Relaxed structures: Sn3SiC4

One point defect at a time was put into Sn3SiC4: C vacancy; Si-on-Sn antisite; H interstitial. The perfect cell has 32 atoms. Its lattice was held, and the atoms relaxed.

A neutral Si-on-Sn antisite in Sn3SiC4 (P-43m), 32-atom cell, relaxed in PBEsol (GPAW):
{"group": "I-42m", "cell": {"a": 9.709, "c": 9.709}, "sites": [["C", "8i", 0.122, 0.122, 0.3968], ["C", "8i", 0.1378, 0.1378, 0.8861], ["C", "16j", 0.1347, 0.3638, 0.1168], ["Si", "2b", 0, 0, 0.5], ["Si", "8i", 0.2467, 0.2467, 0.5022], ["Sn", "2a", 0, 0, 0], ["Sn", "4c", 0, 0.5, 0], ["Sn", "16j", 0.0005, 0.2468, 0.7474]]}

A neutral H interstitial in Sn3SiC4 (P-43m), 32-atom cell, relaxed in PBEsol (GPAW):
33
Lattice="-4.8547 -4.8547 4.8547 -4.8547 4.8547 4.8547 -4.8547 4.8547 -4.8547" pbc="T T T"
C -7.338 4.921 -2.304
Sn -6.088 3.481 -1.263
Si -8.472 1.193 -1.183
Si -8.45 6.046 -1.191
H -5.626 5.537 -0.682
C -9.59 0.088 -0.075
C -7.363 2.278 -0.055
C -2.527 2.33 -0.086
C -9.57 4.939 -0.084
C -7.338 7.158 -0.066
Sn -8.464 -1.226 1.237
Sn -10.906 1.207 1.236
Sn -6.028 1.184 1.24
Sn -8.457 3.627 1.228
Sn -3.642 3.617 1.238
Sn -10.898 6.036 1.218
C -7.336 0.082 2.537
C -9.574 2.325 2.529
C -4.726 2.306 2.549
C -9.559 7.13 2.517
C -4.705 -2.517 2.579
C -7.363 4.91 2.576
Si -8.395 1.251 3.604
Sn -10.906 3.618 3.648
Sn -6.044 -1.218 3.673
Sn -6.028 3.615 3.671
Si -8.472 6.038 3.662
C -9.621 0.172 4.682
C -7.336 2.318 4.773
C -9.59 4.93 4.767
Sn -8.464 3.618 6.08
Sn -10.943 1.263 6.229
C -7.381 0.086 7.38
